Monoclinic IrNiAg5 from first principles

IrNiAg5 was derived from CoNiCu5 (Cm; itself made from Cu by substitution) by replacing Co by Ir, then replacing Cu by Ag.

Our DFT code relaxed the cell in r2SCAN, with our DFT code's soft PAW datasets, plane waves to 500 eV, Gaussian smearing of 0.1 eV. A copy was also relaxed with the hybrid HSE06 (our DFT code), PBEsol (our DFT code) and the machine-learned potential MACE-MPA-0.

Computing times, on virtual CPUs of a shared AMD EPYC server
Method | k-points | One run
r2SCAN (our DFT code) | 15×15×5 | 3.1 min on 2 CPUs
r2SCAN (VASP) | 15×15×5 | not given
PBEsol (our DFT code) | 15×15×5 | 4.1 min on 1 CPU
r2SCAN-L (VASP) | 15×15×5 | not given
r2SCAN+rVV10 (our DFT code) | 15×15×5 | 1.9 min on 2 CPUs
HISS (our DFT code) | 12×12×4 | 3.1 min on 12 CPUs
HSE06 (our DFT code) | 12×12×4 | 2.3 min on 12 CPUs
MACE-MPA-0 | n/a | under 1 s on 1 CPU
One run is the wall time to compute the 7-atom cell from scratch, at fixed geometry with those k-points, plus any analysis of its bands, orbitals and charges, which differs between methods.

The properties listed below are for a state with no moment on Ni. HSE06 tends to make a metal's bands too wide and its moments too large, so a GGA is often nearer to measurement. The density of states is a broadened average over interpolated bands, and can be 20% or more from the value at the Fermi level itself. A review of the runs doubts the density of states from HISS (our DFT code), as the run may have ended in a false, metastable or unconverged electronic or spin state.

The crystal is monoclinic (Cm). Its primitive cell in POSCAR format:
IrNiAg5
1.0
4.7497 -1.3687 0.0295
4.7497 1.3687 0.0295
-0.8103 0 8.4744
Ir Ni Ag
1 1 5
Direct
0.7095 0.7095 0.8537
0.5762 0.5762 0.2918
0.9989 0.9989 0.0153
0.4267 0.4267 0.7186
0.1458 0.1458 0.5618
0.8679 0.8679 0.4161
0.2749 0.2749 0.1427

Formation energy (eV/atom): r2SCAN gives 0.299, HSE06 gives 0.337, PBEsol gives 0.279, MACE-MPA-0 gives 0.280
Volume per atom (Å³): r2SCAN gives 15.75, HSE06 gives 15.94, PBEsol gives 15.30, MACE-MPA-0 gives 16.30
Bulk modulus (GPa): MACE-MPA-0 gives 116
Density of states within 0.4 eV of E_F (states/eV per atom): r2SCAN gives 0.75, HSE06 gives 0.45, PBEsol gives 0.80

It has no band gap in r2SCAN, and the states at the Fermi level are mainly Ir d and Ni d. It has none in HISS or HSE06 either.

At 0 K, MACE-MPA-0 finds no imaginary vibration in a supercell of 56 atoms. In r2SCAN it is unstable against its elements.